Relaxed structures: La3Ga4Cl

In La3Ga4Cl, one Ga atom in 16 was replaced by Al, Ge or In. All runs used one cell of 32 atoms, in which the atoms and the lattice relaxed.

La3Ga4Cl (I4/mcm), relaxed in r2SCAN+SOC:
{"group": "I4/mcm", "cell": {"a": 8.196, "c": 11.42}, "sites": [["Cl", "4c", 0, 0, 0], ["Ga", "16l", 0.1427, 0.3573, 0.2002], ["La", "4a", 0, 0, 0.25], ["La", "8h", 0.1608, 0.3392, 0.5]]}

Al substituting for Ga in La3Ga4Cl (I4/mcm), 1 in 16, relaxed in r2SCAN:
32
Lattice="-0.0101 8.2038 0.0025 8.2038 -0.0101 0.0025 -0.0035 -0.0035 -11.4372" pbc="T T T"
La 2.774 6.881 -11.431
Ga 2.895 1.193 -9.161
Ga 5.29 6.991 -9.158
Ga 7.008 2.901 -9.129
Ga 1.167 5.274 -9.142
La 4.088 4.11 -8.578
La 0.003 8.195 -8.578
Al 5.236 1.129 -8.045
Ga 1.154 2.936 -8.006
Ga 7.033 5.251 -8.003
Ga 2.957 7.064 -7.999
La 2.769 1.32 -5.704
La 6.884 2.777 -5.706
Cl 4.094 4.096 -5.717
La 1.317 5.424 -5.718
La 5.417 6.865 -5.702
Cl -0.011 8.201 -5.717
Ga 5.268 1.161 -3.423
Ga 1.164 2.934 -3.424
Ga 7.031 5.261 -3.421
Ga 2.923 7.03 -3.42
La 0 -0.001 -2.861
La 4.096 4.097 -2.859
Ga 2.927 1.168 -2.284
Ga 7.027 2.92 -2.284
Ga 1.167 5.273 -2.285
Ga 5.265 7.024 -2.281
La 5.419 1.312 -0.004
La 1.306 2.786 -0.001
Cl 4.094 4.096 -0.002
La 6.883 5.403 0.001
Cl 8.192 8.191 0.001

Al substituting for Ga in La3Ga4Cl (I4/mcm), 1 in 16, relaxed in PBEsol:
32
Lattice="-0.0091 8.0968 0.0019 8.0968 -0.0091 0.0019 -0.0027 -0.0027 -11.2574" pbc="T T T"
La 2.739 6.792 -11.253
Ga 2.858 1.178 -9.037
Ga 6.919 2.866 -9.01
Ga 1.156 5.208 -9.019
Ga 5.222 6.902 -9.035
La 4.036 4.056 -8.443
La 0.003 8.088 -8.443
Al 5.175 1.122 -7.893
Ga 1.143 2.896 -7.86
Ga 6.939 5.187 -7.858
Ga 2.912 6.965 -7.856
La 2.727 1.305 -5.614
La 6.795 2.742 -5.615
Cl 4.042 4.04 -5.627
La 1.303 5.356 -5.63
La 5.349 6.771 -5.612
Cl 8.084 8.085 -5.625
Ga 5.2 1.147 -3.394
Ga 1.15 2.896 -3.39
Ga 6.939 5.194 -3.388
Ga 2.885 6.938 -3.388
La 0 -0.001 -2.816
La 4.043 4.044 -2.814
Ga 2.887 1.156 -2.228
Ga 6.933 2.88 -2.229
Ga 1.155 5.208 -2.229
Ga 5.2 6.93 -2.226
La 5.348 1.295 -0.005
La 1.291 2.749 -0.002
Cl 4.042 4.043 -0.001
La 6.793 5.335 0
Cl 8.087 8.086 0.001

Al substituting for Ga in La3Ga4Cl (I4/mcm), 1 in 16, relaxed in HSE06:
32
Lattice="-0.0082 8.2112 0.002 8.2112 -0.0082 0.002 -0.0029 -0.0029 -11.4172" pbc="T T T"
La 2.776 6.885 -11.413
Ga 2.903 1.192 -9.145
Ga 7.017 2.907 -9.121
Ga 1.172 5.282 -9.131
Ga 5.294 7.004 -9.143
La 4.095 4.113 -8.564
La 0.003 8.205 -8.564
Al 5.25 1.141 -8.02
Ga 1.16 2.936 -7.988
Ga 7.038 5.262 -7.986
Ga 2.95 7.06 -7.985
La 2.77 1.324 -5.697
La 6.888 2.779 -5.697
Cl 4.099 4.1 -5.708
La 1.322 5.431 -5.708
La 5.425 6.872 -5.695
Cl -0.009 8.209 -5.708
Ga 5.276 1.166 -3.422
Ga 1.169 2.934 -3.422
Ga 7.035 5.27 -3.42
Ga 2.925 7.035 -3.42
La 0 -0.001 -2.856
La 4.101 4.101 -2.854
Ga 2.928 1.172 -2.277
Ga 7.032 2.923 -2.277
Ga 1.17 5.28 -2.277
Ga 5.273 7.03 -2.275
La 5.427 1.317 -0.002
La 1.313 2.784 0
Cl 4.099 4.101 -0.002
La 6.886 5.414 0.002
Cl 8.202 8.2 0

Ge substituting for Ga in La3Ga4Cl (I4/mcm), 1 in 16, relaxed in r2SCAN:
32
Lattice="0.0103 8.1855 -0.0042 8.1855 0.0103 -0.0042 0.0059 0.0059 -11.4273" pbc="T T T"
Cl 0.014 0.011 -11.424
La 5.421 1.333 -11.426
Cl 4.109 4.112 -11.428
Ga 2.944 1.14 -9.164
Ga 7.056 2.968 -9.172
Ga 1.18 5.267 -9.152
Ga 5.238 7.042 -9.168
La 8.18 0.014 -8.572
La 4.102 4.093 -8.572
Ge 5.293 1.206 -7.995
Ga 1.18 2.934 -7.981
Ga 7.032 5.278 -7.986
Ga 2.909 6.997 -7.991
La 2.781 1.322 -5.715
La 6.867 2.78 -5.717
Cl 4.099 4.099 -5.712
La 1.328 5.416 -5.709
La 5.42 6.879 -5.719
Cl 8.197 8.197 -5.717
Ga 5.262 1.174 -3.44
Ga 1.172 2.925 -3.432
Ga 7.023 5.27 -3.437
Ga 2.935 7.023 -3.438
La 4.098 4.099 -2.855
La 0.012 8.186 -2.855
Ga 2.932 1.171 -2.291
Ga 7.024 2.936 -2.292
Ga 1.171 5.258 -2.29
Ga 5.268 7.03 -2.295
La 1.336 2.773 -0.005
La 6.871 5.434 -0.009
La 2.773 6.861 -0.016

Ge substituting for Ga in La3Ga4Cl (I4/mcm), 1 in 16, relaxed in PBEsol:
32
Lattice="0.0063 8.0796 -0.0024 8.0796 0.0063 -0.0024 0.0033 0.0033 -11.2509" pbc="T T T"
Cl 4.05 4.052 -11.251
Cl 0.01 0.007 -11.248
La 5.348 1.312 -11.246
Ga 2.894 1.132 -9.039
Ga 6.959 2.923 -9.047
Ga 1.16 5.197 -9.028
Ga 5.175 6.937 -9.041
La 8.072 0.011 -8.439
La 4.047 4.035 -8.439
Ge 5.217 1.181 -7.853
Ga 1.166 2.89 -7.838
Ga 6.933 5.209 -7.84
Ga 2.872 6.908 -7.845
La 2.746 1.305 -5.627
La 6.774 2.737 -5.628
Cl 4.043 4.047 -5.623
La 1.307 5.344 -5.618
La 5.348 6.789 -5.629
Cl 0.01 8.08 -5.623
Ga 5.197 1.16 -3.399
Ga 1.157 2.883 -3.398
Ga 6.926 5.2 -3.4
Ga 2.89 6.927 -3.401
La 4.043 4.044 -2.809
La 0.007 8.079 -2.809
Ga 2.89 1.155 -2.235
Ga 6.929 2.892 -2.234
Ga 1.155 5.191 -2.234
Ga 5.198 6.933 -2.237
La 1.317 2.734 -0.005
La 6.777 5.36 -0.007
La 2.733 6.77 -0.014

Ge substituting for Ga in La3Ga4Cl (I4/mcm), 1 in 16, relaxed in HSE06:
32
Lattice="0.0119 8.192 -0.0046 8.192 0.0119 -0.0046 0.0064 0.0064 -11.4048" pbc="T T T"
Cl 0.016 0.011 -11.401
La 5.43 1.34 -11.403
Cl 4.113 4.118 -11.405
Ga 7.057 2.967 -9.158
Ga 5.246 7.048 -9.151
Ga 2.946 1.145 -9.147
Ga 1.185 5.275 -9.139
La 8.186 0.017 -8.555
La 4.107 4.096 -8.555
Ge 5.301 1.211 -7.981
Ga 1.182 2.937 -7.961
Ga 7.039 5.284 -7.966
Ga 2.912 7.002 -7.971
La 2.781 1.328 -5.703
La 6.867 2.777 -5.711
Cl 4.102 4.102 -5.702
La 1.333 5.423 -5.697
La 5.43 6.883 -5.708
Cl 8.204 8.204 -5.706
Ga 5.269 1.179 -3.438
Ga 1.175 2.926 -3.43
Ga 7.028 5.277 -3.434
Ga 2.937 7.027 -3.437
La 4.102 4.104 -2.848
La 0.014 8.192 -2.848
Ga 2.933 1.174 -2.283
Ga 7.027 2.937 -2.285
Ga 1.176 5.266 -2.282
Ga 5.276 7.035 -2.288
La 1.341 2.773 -0.005
La 6.875 5.443 -0.01
La 2.774 6.864 -0.015

In substituting for Ga in La3Ga4Cl (I4/mcm), 1 in 16, relaxed in r2SCAN:
32
Lattice="-0.0051 8.2323 0.002 8.2323 -0.0051 0.002 -0.0027 -0.0027 -11.4547" pbc="T T T"
La 2.786 6.905 -11.447
Ga 2.853 1.193 -9.201
Ga 7.089 2.971 -9.192
Ga 1.16 5.279 -9.16
Ga 5.306 6.967 -9.199
La 4.088 4.144 -8.598
La 0.025 8.207 -8.598
In 5.273 1.155 -7.98
Ga 1.169 2.937 -8.014
Ga 7.05 5.283 -8.012
Ga 2.96 7.079 -8.027
La 2.752 1.324 -5.696
La 6.941 2.822 -5.684
Cl 4.108 4.112 -5.725
La 1.333 5.451 -5.734
La 5.437 6.866 -5.694
Cl -0.007 8.226 -5.725
Ga 5.29 1.171 -3.432
Ga 1.17 2.949 -3.423
Ga 7.063 5.284 -3.421
Ga 2.936 7.055 -3.428
La -0.001 0.002 -2.864
La 4.115 4.112 -2.862
Ga 2.943 1.17 -2.288
Ga 7.054 2.935 -2.283
Ga 1.178 5.297 -2.29
Ga 5.283 7.056 -2.286
La 5.444 1.325 -0.015
La 1.317 2.797 -0.008
Cl 4.11 4.108 -0.005
La 6.91 5.43 -0.006
Cl 8.221 8.224 -0.003

In substituting for Ga in La3Ga4Cl (I4/mcm), 1 in 16, relaxed in PBEsol:
32
Lattice="-0.0056 8.1233 0.0015 8.1233 -0.0056 0.0015 -0.0021 -0.0021 -11.2753" pbc="T T T"
La 2.749 6.813 -11.27
Ga 2.821 1.174 -9.079
Ga 6.992 2.928 -9.071
Ga 5.233 6.88 -9.078
Ga 1.148 5.213 -9.039
La 4.035 4.087 -8.464
La 0.022 8.099 -8.464
Ga 1.155 2.897 -7.869
Ga 6.956 5.214 -7.868
Ga 2.915 6.98 -7.881
In 5.208 1.143 -7.829
La 2.709 1.306 -5.606
La 6.85 2.786 -5.593
Cl 4.053 4.053 -5.637
La 1.316 5.38 -5.643
La 5.365 6.768 -5.605
Cl 8.112 8.111 -5.635
Ga 5.221 1.156 -3.404
Ga 1.158 2.909 -3.386
Ga 6.968 5.217 -3.384
Ga 2.896 6.96 -3.395
La -0.001 0.003 -2.82
La 4.062 4.058 -2.818
Ga 2.902 1.158 -2.233
Ga 6.958 2.893 -2.229
Ga 1.165 5.23 -2.233
Ga 5.217 6.961 -2.232
La 5.371 1.307 -0.013
La 1.302 2.76 -0.011
Cl 4.058 4.056 -0.005
La 6.819 5.361 -0.01
Cl 8.114 8.117 -0.003

In substituting for Ga in La3Ga4Cl (I4/mcm), 1 in 16, relaxed in r2SCAN+SOC:
32
Lattice="-0.0052 8.2332 0.002 8.2332 -0.0052 0.002 -0.0028 -0.0028 -11.4474" pbc="T T T"
La 2.787 6.907 -11.441
Ga 2.853 1.193 -9.194
Ga 7.09 2.971 -9.185
Ga 1.16 5.279 -9.153
Ga 5.307 6.967 -9.192
La 4.089 4.144 -8.592
La 0.025 8.208 -8.592
In 5.274 1.155 -7.975
Ga 1.17 2.936 -8.011
Ga 7.05 5.284 -8.009
Ga 2.96 7.079 -8.022
La 2.753 1.324 -5.693
La 6.942 2.823 -5.681
Cl 4.108 4.113 -5.721
La 1.332 5.451 -5.729
La 5.438 6.867 -5.691
Cl -0.007 8.227 -5.721
Ga 5.291 1.172 -3.429
Ga 1.171 2.948 -3.42
Ga 7.062 5.285 -3.418
Ga 2.936 7.055 -3.425
La -0.001 0.002 -2.863
La 4.116 4.113 -2.861
Ga 2.943 1.171 -2.288
Ga 7.054 2.935 -2.283
Ga 1.178 5.298 -2.289
Ga 5.285 7.057 -2.286
La 5.443 1.324 -0.015
La 1.317 2.797 -0.009
Cl 4.111 4.108 -0.005
La 6.911 5.431 -0.007
Cl 8.222 8.225 -0.003

In substituting for Ga in La3Ga4Cl (I4/mcm), 1 in 16, relaxed in HSE06:
32
Lattice="-0.0041 8.2397 0.0019 8.2397 -0.0041 0.0019 -0.0026 -0.0026 -11.4363" pbc="T T T"
La 2.787 6.909 -11.43
Ga 2.861 1.192 -9.188
Ga 7.092 2.97 -9.181
Ga 5.309 6.978 -9.186
Ga 1.167 5.288 -9.149
La 4.094 4.146 -8.584
La 0.024 8.216 -8.584
In 5.282 1.161 -7.965
Ga 1.172 2.938 -7.997
Ga 7.056 5.29 -7.996
Ga 2.957 7.079 -8.01
La 2.753 1.325 -5.69
La 6.944 2.822 -5.676
Cl 4.112 4.118 -5.716
La 1.337 5.459 -5.723
La 5.443 6.871 -5.689
Cl -0.004 8.233 -5.716
Ga 5.297 1.175 -3.431
Ga 1.175 2.949 -3.421
Ga 7.066 5.293 -3.419
Ga 2.938 7.06 -3.427
La -0.001 0.002 -2.86
La 4.12 4.117 -2.858
Ga 2.943 1.174 -2.281
Ga 7.059 2.937 -2.277
Ga 1.182 5.303 -2.282
Ga 5.292 7.06 -2.28
La 5.45 1.329 -0.014
La 1.322 2.797 -0.007
Cl 4.115 4.111 -0.005
La 6.914 5.44 -0.006
Cl 8.229 8.233 -0.003
